Relaxed structures: NiB

The crystal structure of NiB was changed from Cmcm to Pnma or I41/amd. The composition was held, and the atoms and the lattice relaxed within each structure's symmetry.

NiB (Cmcm), relaxed in TPSS (VASP):
{"group": "Cmcm", "cell": {"a": 2.899, "b": 7.354, "c": 2.965}, "sites": [["B", "4c", 0, 0.4321, 0.75], ["Ni", "4c", 0, 0.1473, 0.75]]}

NiB (Cmcm), relaxed in TM (VASP):
{"group": "Cmcm", "cell": {"a": 2.894, "b": 7.336, "c": 2.954}, "sites": [["B", "4c", 0, 0.4321, 0.75], ["Ni", "4c", 0, 0.1474, 0.75]]}

NiB (I41/amd), relaxed in LDA (Quantum ESPRESSO):
{"group": "I4_1/amd", "origin": 2, "cell": {"a": 2.906, "c": 14.516}, "sites": [["B", "8e", 0, 0.25, 0.2155], ["Ni", "8e", 0, 0.25, 0.0737]]}

NiB (I41/amd), relaxed in TPSS (VASP):
{"group": "I4_1/amd", "origin": 2, "cell": {"a": 2.931, "c": 14.739}, "sites": [["B", "8e", 0, 0.25, 0.2156], ["Ni", "8e", 0, 0.25, 0.0739]]}

NiB (I41/amd), relaxed in TM (VASP):
{"group": "I4_1/amd", "origin": 2, "cell": {"a": 2.922, "c": 14.712}, "sites": [["B", "8e", 0, 0.25, 0.0344], ["Ni", "8e", 0, 0.25, 0.1761]]}
